Relaxed structures: Ti3Ta3Al2C4

Biaxial strain was applied to Ti3Ta3Al2C4 in the (10-10) plane. Positive strain is tensile. The atoms and the rest of the lattice relaxed, so that the only stress is the imposed one.

Ti3Ta3Al2C4 (P3m1), -1% biaxial strain in the (10-10) plane, relaxed in PBE (GPAW):
{"group": "Cm", "cell": {"a": 5.397, "b": 3.066, "c": 18.594, "beta": 90.02}, "sites": [["Al", "2a", 0.0036, 0, 0.7472], ["Al", "2a", 0.4962, 0.5, 0.2507], ["C", "2a", 0.1667, 0.5, 0.9313], ["C", "2a", 0.1672, 0.5, 0.5707], ["C", "2a", 0.333, 0, 0.0675], ["C", "2a", 0.3334, 0, 0.4343], ["Ta", "2a", 0.1651, 0.5, 0.1323], ["Ta", "2a", 0.1654, 0.5, 0.3697], ["Ta", "2a", 0.3346, 0, 0.8672], ["Ti", "2a", 0.0004, 0, 0.5009], ["Ti", "2a", 0.3347, 0, 0.6283], ["Ti", "2a", 0.4998, 0.5, 0.9998]]}

Ti3Ta3Al2C4 (P3m1), -0.5% biaxial strain in the (10-10) plane, relaxed in PBE (GPAW):
{"group": "Cm", "cell": {"a": 5.381, "b": 3.082, "c": 18.687, "beta": 90.01}, "sites": [["Al", "2a", 0.0017, 0, 0.7474], ["Al", "2a", 0.4981, 0.5, 0.2507], ["C", "2a", 0.1667, 0.5, 0.9314], ["C", "2a", 0.1669, 0.5, 0.5706], ["C", "2a", 0.3332, 0, 0.0675], ["C", "2a", 0.3334, 0, 0.4343], ["Ta", "2a", 0.1659, 0.5, 0.1321], ["Ta", "2a", 0.166, 0.5, 0.3699], ["Ta", "2a", 0.3339, 0, 0.8675], ["Ti", "2a", 0.0002, 0, 0.5008], ["Ti", "2a", 0.334, 0, 0.628], ["Ti", "2a", 0.4999, 0.5, 0.9999]]}

Ti3Ta3Al2C4 (P3m1), +0.5% biaxial strain in the (10-10) plane, relaxed in PBE (GPAW):
{"group": "Cm", "cell": {"a": 5.35, "b": 3.113, "c": 18.875, "beta": 90.01}, "sites": [["Al", "2a", 0.0016, 0, 0.7477], ["Al", "2a", 0.4982, 0.5, 0.2506], ["C", "2a", 0.1665, 0.5, 0.0675], ["C", "2a", 0.1667, 0.5, 0.4342], ["C", "2a", 0.3333, 0, 0.9317], ["C", "2a", 0.3336, 0, 0.5702], ["Ta", "2a", 0.1672, 0.5, 0.8682], ["Ta", "2a", 0.3326, 0, 0.1317], ["Ta", "2a", 0.3327, 0, 0.3702], ["Ti", "2a", 0.0002, 0, 0.5005], ["Ti", "2a", 0.1673, 0.5, 0.6273], ["Ti", "2a", 0.4999, 0.5, 0]]}

Ti3Ta3Al2C4 (P3m1), +1% biaxial strain in the (10-10) plane, relaxed in PBE (GPAW):
{"group": "Cm", "cell": {"a": 5.336, "b": 3.128, "c": 18.969, "beta": 90.02}, "sites": [["Al", "2a", 0.0031, 0, 0.748], ["Al", "2a", 0.4966, 0.5, 0.2506], ["C", "2a", 0.1663, 0.5, 0.0675], ["C", "2a", 0.1668, 0.5, 0.4342], ["C", "2a", 0.3333, 0, 0.9318], ["C", "2a", 0.3338, 0, 0.57], ["Ta", "2a", 0.1677, 0.5, 0.8686], ["Ta", "2a", 0.3319, 0, 0.1315], ["Ta", "2a", 0.3322, 0, 0.3704], ["Ti", "2a", 0.0004, 0, 0.5004], ["Ti", "2a", 0.1679, 0.5, 0.6269], ["Ti", "2a", 0.4998, 0.5, 0.0001]]}

Ti3Ta3Al2C4 (P3m1), +1% biaxial strain in the (10-10) plane, other dimensions held, relaxed in PBE (GPAW):
{"group": "Cm", "cell": {"a": 5.365, "b": 3.128, "c": 18.969, "beta": 90.0}, "sites": [["Al", "2a", 0.0019, 0, 0.252], ["Al", "2a", 0.4979, 0.5, 0.7494], ["C", "2a", 0.1665, 0.5, 0.9324], ["C", "2a", 0.1668, 0.5, 0.5659], ["C", "2a", 0.3333, 0, 0.0682], ["C", "2a", 0.3336, 0, 0.43], ["Ta", "2a", 0.1674, 0.5, 0.1312], ["Ta", "2a", 0.3324, 0, 0.8686], ["Ta", "2a", 0.3327, 0, 0.6295], ["Ti", "2a", 0.0003, 0, 0.4997], ["Ti", "2a", 0.1674, 0.5, 0.3733], ["Ti", "2a", 0.4999, 0.5, 0.9998]]}
